Relaxed structures: Pd5CoSi2Ge

In Pd5CoSi2Ge, every Pd atom was replaced by Ni, Ru or Pt. Each began in the structure of Pd5CoSi2Ge, and the atoms and the lattice relaxed within its symmetry.

Ni5CoSi2Ge (Amm2), held on the lattice of Pd5CoSi2Ge, relaxed in PBEsol (VASP):
{"group": "Amm2", "cell": {"a": 3.58, "b": 11.111, "c": 6.201}, "sites": [["Co", "2a", 0, 0, 0.2604], ["Ge", "2b", 0.5, 0, 0.9998], ["Ni", "2b", 0.5, 0, 0.5914], ["Ni", "4d", 0, 0.1362, 0.8592], ["Ni", "4e", 0.5, 0.1911, 0.2251], ["Si", "4d", 0, 0.1638, 0.4899]]}
